Al8C3Ge3 (C2/m)

This crystal was built from Al8C3Si3 (C2/m; itself made from Al4C3 by substitution) by replacing Si by Ge.

PBEsol: plane-wave DFT (Quantum ESPRESSO), gave the structure
PET-OMat-S: machine-learned potential, relaxed for itself

Computing times, on virtual CPUs of a shared server
Method | k-points | One run
PBEsol (Quantum ESPRESSO) | 9×5×9 | 3.4 min on 16 CPUs
r2SCAN (VASP) | 9×5×9 | not given
PET-OMat-S | n/a | under 1 s on 1 CPU
One run is the wall time to compute the 14-atom cell from scratch, at fixed geometry with those k-points, plus any analysis of its bands, orbitals and charges, which differs between methods.

A machine-learned potential finds that this structure, once disturbed, distorts and gains at least 33 meV per atom. The density of states is a broadened average over interpolated bands, and can be 20% or more from the value at the Fermi level itself. The formation energy's elemental references include diamond-cubic C.

data_Al8C3Ge3
_symmetry_space_group_name_H-M 'C2/m'
_symmetry_Int_Tables_number 12
_cell_length_a 20.278
_cell_length_b 3.245
_cell_length_c 6.848
_cell_angle_alpha 90
_cell_angle_beta 101.49
_cell_angle_gamma 90
loop_
_atom_site_label
_atom_site_fract_x
_atom_site_fract_y
_atom_site_fract_z
C1 0.1894 0 0.3615
C2 0 0 0
Al1 0.301 0 0.4796
Al2 0.2093 0 0.0976
Al3 0.085 0 0.2979
Al4 0.4632 0 0.133
Ge1 0.3452 0 0.1678
Ge2 0 0.5 0.5

Property | PBEsol | PET-OMat-S
Formation energy (eV/atom) | 0.164 | 0.135
Volume per atom (Å³) | 15.77 | 16.27
Bulk modulus (GPa) | n/a | 87
Density of states within 0.4 eV of E_F (states/eV per atom) | 0.22 | n/a

It has no band gap in PBEsol.

At 0 K, PET-OMat-S finds it unstable, with imaginary vibration at the zone centre (down to 233i cm⁻¹). In PBEsol it is unstable against its elements.